Relaxed structures: CoGaGe

Biaxial strain was applied to CoGaGe in the (001) plane. Positive strain is tensile. Indices refer to the conventional cell of the ordered crystal (Pnma). The atoms and the rest of the lattice relaxed, so that the only stress is the imposed one.

CoGaGe (Pnma), relaxed in PBEsol (GPAW):
{"group": "Pnma", "cell": {"a": 7.762, "b": 3.989, "c": 5.583}, "sites": [["Co", "4c", 0.114, 0.25, 0.0071], ["Ga", "4c", 0.1183, 0.75, 0.2834], ["Ge", "4c", 0.1418, 0.75, 0.7602]]}

CoGaGe (Pnma), relaxed in BEEF-vdW (VASP):
{"group": "Pnma", "cell": {"a": 7.901, "b": 4.098, "c": 5.663}, "sites": [["Co", "4c", 0.1141, 0.25, 0.0046], ["Ga", "4c", 0.1231, 0.75, 0.2756], ["Ge", "4c", 0.1393, 0.75, 0.7572]]}

CoGaGe (Pnma), -0.75% biaxial strain in the (001) plane, relaxed in r2SCAN (VASP):
{"group": "Pnma", "cell": {"a": 7.711, "b": 3.949, "c": 5.615}, "sites": [["Co", "4c", 0.1151, 0.25, 0.005], ["Ga", "4c", 0.1204, 0.75, 0.28], ["Ge", "4c", 0.1387, 0.75, 0.7547]]}

CoGaGe (Pnma), -0.75% biaxial strain in the (001) plane, relaxed in PBEsol (GPAW):
{"group": "Pnma", "cell": {"a": 7.704, "b": 3.959, "c": 5.623}, "sites": [["Co", "4c", 0.1145, 0.25, 0.0072], ["Ga", "4c", 0.1169, 0.75, 0.2852], ["Ge", "4c", 0.1421, 0.75, 0.7602]]}

CoGaGe (Pnma), -0.75% biaxial strain in the (001) plane, relaxed in BEEF-vdW (VASP):
{"group": "Pnma", "cell": {"a": 7.841, "b": 4.068, "c": 5.706}, "sites": [["Co", "4c", 0.1147, 0.25, 0.0046], ["Ga", "4c", 0.1219, 0.75, 0.2769], ["Ge", "4c", 0.1394, 0.75, 0.757]]}

CoGaGe (Pnma), -1.5% biaxial strain in the (001) plane, relaxed in r2SCAN (VASP):
{"group": "Pnma", "cell": {"a": 7.652, "b": 3.919, "c": 5.654}, "sites": [["Co", "4c", 0.1156, 0.25, 0.005], ["Ga", "4c", 0.1192, 0.75, 0.2815], ["Ge", "4c", 0.1388, 0.75, 0.7546]]}

CoGaGe (Pnma), -1.5% biaxial strain in the (001) plane, relaxed in PBEsol (GPAW):
{"group": "Pnma", "cell": {"a": 7.646, "b": 3.929, "c": 5.662}, "sites": [["Co", "4c", 0.115, 0.25, 0.0071], ["Ga", "4c", 0.1155, 0.75, 0.2868], ["Ge", "4c", 0.1424, 0.75, 0.7602]]}

CoGaGe (Pnma), -1.5% biaxial strain in the (001) plane, relaxed in BEEF-vdW (VASP):
{"group": "Pnma", "cell": {"a": 7.782, "b": 4.037, "c": 5.748}, "sites": [["Co", "4c", 0.1151, 0.25, 0.0047], ["Ga", "4c", 0.1204, 0.75, 0.2789], ["Ge", "4c", 0.1397, 0.75, 0.7571]]}

CoGaGe (Pnma), -2.25% biaxial strain in the (001) plane, relaxed in r2SCAN (VASP):
{"group": "Pnma", "cell": {"a": 7.594, "b": 3.889, "c": 5.693}, "sites": [["Co", "4c", 0.1162, 0.25, 0.0049], ["Ga", "4c", 0.1185, 0.75, 0.2821], ["Ge", "4c", 0.1386, 0.75, 0.754]]}

CoGaGe (Pnma), -2.25% biaxial strain in the (001) plane, relaxed in PBEsol (GPAW):
{"group": "Pnma", "cell": {"a": 7.587, "b": 3.899, "c": 5.701}, "sites": [["Co", "4c", 0.1155, 0.25, 0.007], ["Ga", "4c", 0.1142, 0.75, 0.2883], ["Ge", "4c", 0.1427, 0.75, 0.7603]]}

CoGaGe (Pnma), -2.25% biaxial strain in the (001) plane, relaxed in BEEF-vdW (VASP):
{"group": "Pnma", "cell": {"a": 7.723, "b": 4.006, "c": 5.788}, "sites": [["Co", "4c", 0.1156, 0.25, 0.005], ["Ga", "4c", 0.119, 0.75, 0.2806], ["Ge", "4c", 0.14, 0.75, 0.7571]]}

CoGaGe (Pnma), -2.25% biaxial strain in the (001) plane, other dimensions held, relaxed in r2SCAN (VASP):
{"group": "Pnma", "cell": {"a": 7.594, "b": 3.889, "c": 5.573}, "sites": [["Co", "4c", 0.1154, 0.25, 0.0049], ["Ga", "4c", 0.1182, 0.75, 0.2832], ["Ge", "4c", 0.1386, 0.75, 0.7535]]}

CoGaGe (Pnma), -2.25% biaxial strain in the (001) plane, other dimensions held, relaxed in PBEsol (GPAW):
{"group": "Pnma", "cell": {"a": 7.587, "b": 3.899, "c": 5.583}, "sites": [["Co", "4c", 0.1148, 0.25, 0.0071], ["Ga", "4c", 0.1135, 0.75, 0.2901], ["Ge", "4c", 0.143, 0.75, 0.7604]]}

CoGaGe (Pnma), -2.25% biaxial strain in the (001) plane, other dimensions held, relaxed in BEEF-vdW (VASP):
{"group": "Pnma", "cell": {"a": 7.723, "b": 4.006, "c": 5.663}, "sites": [["Co", "4c", 0.1146, 0.25, 0.0054], ["Ga", "4c", 0.1181, 0.75, 0.2833], ["Ge", "4c", 0.1401, 0.75, 0.7567]]}
